Computed properties of SrCaCl4 (Cmmm)

The starting structure is a calculated one from the Alexandria database (agm003284495).

The geometry is from r2SCAN (our DFT code, 500 eV cutoff) under symmetry constraints. Single-point runs followed with G0W0@r2SCAN (VASP). Values from PBEsol (our DFT code) follow a separate relaxation.

Computing times, on virtual CPUs of a shared AMD EPYC server
Method | k-points | One run
r2SCAN (our DFT code) | 4×4×6 | 18 s on 1 CPU
PBEsol (our DFT code) | 4×4×6 | 12 s on 1 CPU
r2SCAN+SOC (our DFT code) | 4×4×6 | 33 s on 1 CPU
ωB97X (VASP) | 2×2×3 | not given
HSE06 (Quantum ESPRESSO) | 2×2×3 | not given
G0W0@r2SCAN (VASP) | 2×2×3 | not given
evGW@r2SCAN (VASP) | 2×2×3 | not given
G0W0+BSE (VASP) | 4×4×5 | not given
One run is the wall time to compute the 6-atom cell from scratch, at fixed geometry with those k-points, plus any analysis of its bands, orbitals and charges, which differs between methods. The time of a method with +BSE in its name includes its semilocal bands and screening, but not the run whose gap it borrows.

The G0W0@r2SCAN gap is rough, as its basis and k-mesh aren't fully converged.

Property | r2SCAN | G0W0@r2SCAN | PBEsol
Band gap (eV) | 5.97 | 8.68 | 5.26
Formation energy (eV/atom) | −2.768 | n/a | −2.488
Volume per atom (Å³) | 30.99 | n/a | 30.13
Mean static permittivity | 6.5 | n/a | 7.2
Harmonic-mean electron mass (m_e) | 0.582 | n/a | 0.518

In r2SCAN the gap is direct; the valence edge is mainly Cl p. evGW@r2SCAN tends to overestimate gaps. The self-consistent evGW@r2SCAN in the program VASP gives a band gap of 9.48 eV. ωB97X typically makes a semiconductor's gap 4.2 eV too wide. The hybrid ωB97X in the program VASP disagrees on the band gap, giving 11.25 eV. TASK in the program GPAW has no result, as it didn't converge within the allowed steps. Excitons were added by the Bethe-Salpeter equation (G0W0+BSE, in VASP), on PBEsol bands moved rigidly to the gap of G0W0@r2SCAN. In tests, such excitons' binding energies lay up to 35% above those of published calculations. The ions are held still. In a polar crystal their screening weakens the real binding, at times severalfold if it is well under 1 eV. The equation's k-mesh and limited bands can put its refractive index 5% off, or 10% near the absorption edge. Too narrow a borrowed gap puts the excitons too low by as much, and an index too high. In G0W0+BSE, the lowest direct exciton's binding energy is 1.13 eV, the lowest bright exciton's energy is 7.75 eV and the mean refractive index at 589 nm is 1.67. The binding energy counts from the smallest direct gap, and that exciton is dark or weak. The cohesive energies that follow leave out zero-point motion and spin-orbit coupling. Auxiliary-field quantum Monte Carlo (AFQMC, in our DFT code with VASP) gives a cohesive energy of 4.28 ± 0.09 eV/atom at the r2SCAN geometry, while PBEsol gives 4.20, r2SCAN gives 4.28, Hartree-Fock gives 3.41 and the RPA on Hartree-Fock's orbitals gives 4.15.

At 0 K, r2SCAN finds a vibration that is very soft or unstable.

data_SrCaCl4
_symmetry_space_group_name_H-M 'Cmmm'
_symmetry_Int_Tables_number 65
_cell_length_a 9.274
_cell_length_b 9.3
_cell_length_c 4.312
_cell_angle_alpha 90
_cell_angle_beta 90
_cell_angle_gamma 90
loop_
_atom_site_label
_atom_site_fract_x
_atom_site_fract_y
_atom_site_fract_z
Cl1 0.2054 0 0.5
Cl2 0 0.3119 0
Ca1 0 0.5 0.5
Sr1 0 0 0